Relaxed structures: V5Pd

Hydrostatic pressure was applied to V5Pd. The atoms and the lattice relaxed at each pressure.

V5Pd (Cmmm), relaxed in rev-vdW-DF2 (CP2K):
{"group": "Cmmm", "cell": {"a": 4.366, "b": 12.302, "c": 3.001}, "sites": [["Pd", "2c", 0, 0.5, 0.5], ["V", "2a", 0, 0, 0], ["V", "4i", 0, 0.3232, 0], ["V", "4j", 0, 0.1645, 0.5]]}

V5Pd (Cmmm), at 1.5 GPa, relaxed in r2SCAN (our DFT code):
{"group": "Cmmm", "cell": {"a": 4.365, "b": 12.247, "c": 2.992}, "sites": [["Pd", "2c", 0, 0.5, 0.5], ["V", "2a", 0, 0, 0], ["V", "4i", 0, 0.3233, 0], ["V", "4j", 0, 0.1645, 0.5]]}

V5Pd (Cmmm), at 1.5 GPa, relaxed in PBEsol (our DFT code):
{"group": "Cmmm", "cell": {"a": 4.325, "b": 12.189, "c": 2.973}, "sites": [["Pd", "2c", 0, 0.5, 0.5], ["V", "2a", 0, 0, 0], ["V", "4i", 0, 0.3232, 0], ["V", "4j", 0, 0.1642, 0.5]]}

V5Pd (Cmmm), at 1.5 GPa, relaxed in r2SCAN+SOC (our DFT code):
{"group": "Cmmm", "cell": {"a": 4.363, "b": 12.25, "c": 2.994}, "sites": [["Pd", "2c", 0, 0.5, 0.5], ["V", "2a", 0, 0, 0], ["V", "4i", 0, 0.3234, 0], ["V", "4j", 0, 0.1645, 0.5]]}

V5Pd (Cmmm), at 1.5 GPa, relaxed in HSE06 (our DFT code):
{"group": "Cmmm", "cell": {"a": 4.393, "b": 12.108, "c": 2.969}, "sites": [["Pd", "2c", 0, 0.5, 0.5], ["V", "2a", 0, 0, 0], ["V", "4i", 0, 0.3214, 0], ["V", "4j", 0, 0.1641, 0.5]]}

V5Pd (Cmmm), at 1.5 GPa, relaxed in rev-vdW-DF2 (CP2K):
{"group": "Cmmm", "cell": {"a": 4.354, "b": 12.274, "c": 2.994}, "sites": [["Pd", "2c", 0, 0.5, 0.5], ["V", "2a", 0, 0, 0], ["V", "4i", 0, 0.3232, 0], ["V", "4j", 0, 0.1644, 0.5]]}

V5Pd (Cmmm), at 3 GPa, relaxed in r2SCAN (our DFT code):
{"group": "Cmmm", "cell": {"a": 4.355, "b": 12.221, "c": 2.985}, "sites": [["Pd", "2c", 0, 0.5, 0.5], ["V", "2a", 0, 0, 0], ["V", "4i", 0, 0.3233, 0], ["V", "4j", 0, 0.1644, 0.5]]}

V5Pd (Cmmm), at 3 GPa, relaxed in PBEsol (our DFT code):
{"group": "Cmmm", "cell": {"a": 4.314, "b": 12.163, "c": 2.966}, "sites": [["Pd", "2c", 0, 0.5, 0.5], ["V", "2a", 0, 0, 0], ["V", "4i", 0, 0.3233, 0], ["V", "4j", 0, 0.1641, 0.5]]}

V5Pd (Cmmm), at 3 GPa, relaxed in r2SCAN+SOC (our DFT code):
{"group": "Cmmm", "cell": {"a": 4.352, "b": 12.223, "c": 2.986}, "sites": [["Pd", "2c", 0, 0.5, 0.5], ["V", "2a", 0, 0, 0], ["V", "4i", 0, 0.3234, 0], ["V", "4j", 0, 0.1644, 0.5]]}

V5Pd (Cmmm), at 3 GPa, relaxed in MS-PBEl (VASP):
{"group": "Cmmm", "cell": {"a": 4.324, "b": 12.266, "c": 3.011}, "sites": [["Pd", "2c", 0, 0.5, 0.5], ["V", "2a", 0, 0, 0], ["V", "4i", 0, 0.3244, 0], ["V", "4j", 0, 0.1638, 0.5]]}

V5Pd (Cmmm), at 3 GPa, relaxed in HSE06 (our DFT code):
{"group": "Cmmm", "cell": {"a": 4.382, "b": 12.084, "c": 2.962}, "sites": [["Pd", "2c", 0, 0.5, 0.5], ["V", "2a", 0, 0, 0], ["V", "4i", 0, 0.3215, 0], ["V", "4j", 0, 0.164, 0.5]]}

V5Pd (Cmmm), at 3 GPa, relaxed in rev-vdW-DF2 (CP2K):
{"group": "Cmmm", "cell": {"a": 4.343, "b": 12.247, "c": 2.986}, "sites": [["Pd", "2c", 0, 0.5, 0.5], ["V", "2a", 0, 0, 0], ["V", "4i", 0, 0.3233, 0], ["V", "4j", 0, 0.1643, 0.5]]}

V5Pd (Cmmm), at 4.5 GPa, relaxed in r2SCAN (our DFT code):
{"group": "Cmmm", "cell": {"a": 4.344, "b": 12.194, "c": 2.978}, "sites": [["Pd", "2c", 0, 0.5, 0.5], ["V", "2a", 0, 0, 0], ["V", "4i", 0, 0.3233, 0], ["V", "4j", 0, 0.1643, 0.5]]}

V5Pd (Cmmm), at 4.5 GPa, relaxed in PBEsol (our DFT code):
{"group": "Cmmm", "cell": {"a": 4.304, "b": 12.138, "c": 2.959}, "sites": [["Pd", "2c", 0, 0.5, 0.5], ["V", "2a", 0, 0, 0], ["V", "4i", 0, 0.3233, 0], ["V", "4j", 0, 0.1641, 0.5]]}

V5Pd (Cmmm), at 4.5 GPa, relaxed in LDA (Quantum ESPRESSO):
{"group": "Cmmm", "cell": {"a": 4.272, "b": 12.013, "c": 2.929}, "sites": [["Pd", "2c", 0, 0.5, 0.5], ["V", "2a", 0, 0, 0], ["V", "4i", 0, 0.3228, 0], ["V", "4j", 0, 0.1639, 0.5]]}

V5Pd (Cmmm), at 4.5 GPa, relaxed in r2SCAN+SOC (our DFT code):
{"group": "Cmmm", "cell": {"a": 4.342, "b": 12.197, "c": 2.979}, "sites": [["Pd", "2c", 0, 0.5, 0.5], ["V", "2a", 0, 0, 0], ["V", "4i", 0, 0.3234, 0], ["V", "4j", 0, 0.1643, 0.5]]}

V5Pd (Cmmm), at 4.5 GPa, relaxed in MS-PBEl (VASP):
{"group": "Cmmm", "cell": {"a": 4.315, "b": 12.242, "c": 3.003}, "sites": [["Pd", "2c", 0, 0.5, 0.5], ["V", "2a", 0, 0, 0], ["V", "4i", 0, 0.3245, 0], ["V", "4j", 0, 0.1637, 0.5]]}

V5Pd (Cmmm), at 4.5 GPa, relaxed in HSE06 (our DFT code):
{"group": "Cmmm", "cell": {"a": 4.371, "b": 12.06, "c": 2.955}, "sites": [["Pd", "2c", 0, 0.5, 0.5], ["V", "2a", 0, 0, 0], ["V", "4i", 0, 0.3215, 0], ["V", "4j", 0, 0.1639, 0.5]]}

V5Pd (Cmmm), at 4.5 GPa, relaxed in rev-vdW-DF2 (CP2K):
{"group": "Cmmm", "cell": {"a": 4.332, "b": 12.221, "c": 2.979}, "sites": [["Pd", "2c", 0, 0.5, 0.5], ["V", "2a", 0, 0, 0], ["V", "4i", 0, 0.3233, 0], ["V", "4j", 0, 0.1643, 0.5]]}
